Relaxed structures: Ge3Si6C5

Hydrostatic pressure was applied to Ge3Si6C5. The atoms and the lattice relaxed at each pressure.

Ge3Si6C5 (R3m), unstable to distortion according to a learned potential, relaxed in rev-vdW-DF2 (VASP):
{"group": "R3m", "cell": {"a": 2.945, "c": 73.143}, "sites": [["C", "3a", 0, 0, 0.4583], ["C", "3a", 0, 0, 0.5612], ["C", "3a", 0, 0, 0.7327], ["C", "3a", 0, 0, 0.7534], ["C", "3a", 0, 0, 0.8882], ["Ge", "3a", 0, 0, 0.0214], ["Ge", "3a", 0, 0, 0.3164], ["Ge", "3a", 0, 0, 0.4316], ["Si", "3a", 0, 0, 0.0552], ["Si", "3a", 0, 0, 0.1344], ["Si", "3a", 0, 0, 0.1671], ["Si", "3a", 0, 0, 0.2811], ["Si", "3a", 0, 0, 0.5882], ["Si", "3a", 0, 0, 0.8608]]}

Ge3Si6C5 (R3m), at 1 GPa, relaxed in r2SCAN+rVV10 (VASP):
{"group": "R3m", "cell": {"a": 2.907, "c": 74.014}, "sites": [["C", "3a", 0, 0, 0.1095], ["C", "3a", 0, 0, 0.2479], ["C", "3a", 0, 0, 0.2683], ["C", "3a", 0, 0, 0.4363], ["C", "3a", 0, 0, 0.5438], ["Ge", "3a", 0, 0, 0.5699], ["Ge", "3a", 0, 0, 0.6833], ["Ge", "3a", 0, 0, 0.9786], ["Si", "3a", 0, 0, 0.136], ["Si", "3a", 0, 0, 0.41], ["Si", "3a", 0, 0, 0.7177], ["Si", "3a", 0, 0, 0.8353], ["Si", "3a", 0, 0, 0.8677], ["Si", "3a", 0, 0, 0.9456]]}

Ge3Si6C5 (R3m), at 1 GPa, relaxed in rev-vdW-DF2 (VASP):
{"group": "R3m", "cell": {"a": 2.925, "c": 74.627}, "sites": [["C", "3a", 0, 0, 0.4558], ["C", "3a", 0, 0, 0.564], ["C", "3a", 0, 0, 0.7315], ["C", "3a", 0, 0, 0.7517], ["C", "3a", 0, 0, 0.891], ["Ge", "3a", 0, 0, 0.0211], ["Ge", "3a", 0, 0, 0.3173], ["Ge", "3a", 0, 0, 0.4298], ["Si", "3a", 0, 0, 0.0542], ["Si", "3a", 0, 0, 0.1319], ["Si", "3a", 0, 0, 0.1643], ["Si", "3a", 0, 0, 0.2827], ["Si", "3a", 0, 0, 0.5903], ["Si", "3a", 0, 0, 0.8645]]}

Ge3Si6C5 (R3m), at 2 GPa, relaxed in r2SCAN+rVV10 (VASP):
{"group": "R3m", "cell": {"a": 2.915, "c": 72.072}, "sites": [["C", "3a", 0, 0, 0.1118], ["C", "3a", 0, 0, 0.2467], ["C", "3a", 0, 0, 0.2677], ["C", "3a", 0, 0, 0.4386], ["C", "3a", 0, 0, 0.5416], ["Ge", "3a", 0, 0, 0.5685], ["Ge", "3a", 0, 0, 0.6836], ["Ge", "3a", 0, 0, 0.9789], ["Si", "3a", 0, 0, 0.1393], ["Si", "3a", 0, 0, 0.4115], ["Si", "3a", 0, 0, 0.7187], ["Si", "3a", 0, 0, 0.8325], ["Si", "3a", 0, 0, 0.8654], ["Si", "3a", 0, 0, 0.9451]]}

Ge3Si6C5 (R3m), at 2 GPa, relaxed in rev-vdW-DF2 (VASP):
{"group": "R3m", "cell": {"a": 2.928, "c": 72.705}, "sites": [["C", "3a", 0, 0, 0.1117], ["C", "3a", 0, 0, 0.2468], ["C", "3a", 0, 0, 0.2676], ["C", "3a", 0, 0, 0.4387], ["C", "3a", 0, 0, 0.5418], ["Ge", "3a", 0, 0, 0.5685], ["Ge", "3a", 0, 0, 0.6833], ["Ge", "3a", 0, 0, 0.9789], ["Si", "3a", 0, 0, 0.1391], ["Si", "3a", 0, 0, 0.4115], ["Si", "3a", 0, 0, 0.7185], ["Si", "3a", 0, 0, 0.8328], ["Si", "3a", 0, 0, 0.8655], ["Si", "3a", 0, 0, 0.9452]]}

Ge3Si6C5 (R3m), at 3 GPa, relaxed in r2SCAN+rVV10 (VASP):
{"group": "R3m", "cell": {"a": 2.907, "c": 71.906}, "sites": [["C", "3a", 0, 0, 0.1118], ["C", "3a", 0, 0, 0.2468], ["C", "3a", 0, 0, 0.2678], ["C", "3a", 0, 0, 0.4386], ["C", "3a", 0, 0, 0.5417], ["Ge", "3a", 0, 0, 0.5685], ["Ge", "3a", 0, 0, 0.6834], ["Ge", "3a", 0, 0, 0.9791], ["Si", "3a", 0, 0, 0.1392], ["Si", "3a", 0, 0, 0.4114], ["Si", "3a", 0, 0, 0.7186], ["Si", "3a", 0, 0, 0.8325], ["Si", "3a", 0, 0, 0.8654], ["Si", "3a", 0, 0, 0.9453]]}

Ge3Si6C5 (R3m), at 3 GPa, relaxed in rev-vdW-DF2 (VASP):
{"group": "R3m", "cell": {"a": 2.92, "c": 72.489}, "sites": [["C", "3a", 0, 0, 0.4582], ["C", "3a", 0, 0, 0.5613], ["C", "3a", 0, 0, 0.7323], ["C", "3a", 0, 0, 0.7531], ["C", "3a", 0, 0, 0.8884], ["Ge", "3a", 0, 0, 0.0209], ["Ge", "3a", 0, 0, 0.3169], ["Ge", "3a", 0, 0, 0.4314], ["Si", "3a", 0, 0, 0.0547], ["Si", "3a", 0, 0, 0.1345], ["Si", "3a", 0, 0, 0.1673], ["Si", "3a", 0, 0, 0.2816], ["Si", "3a", 0, 0, 0.5886], ["Si", "3a", 0, 0, 0.861]]}
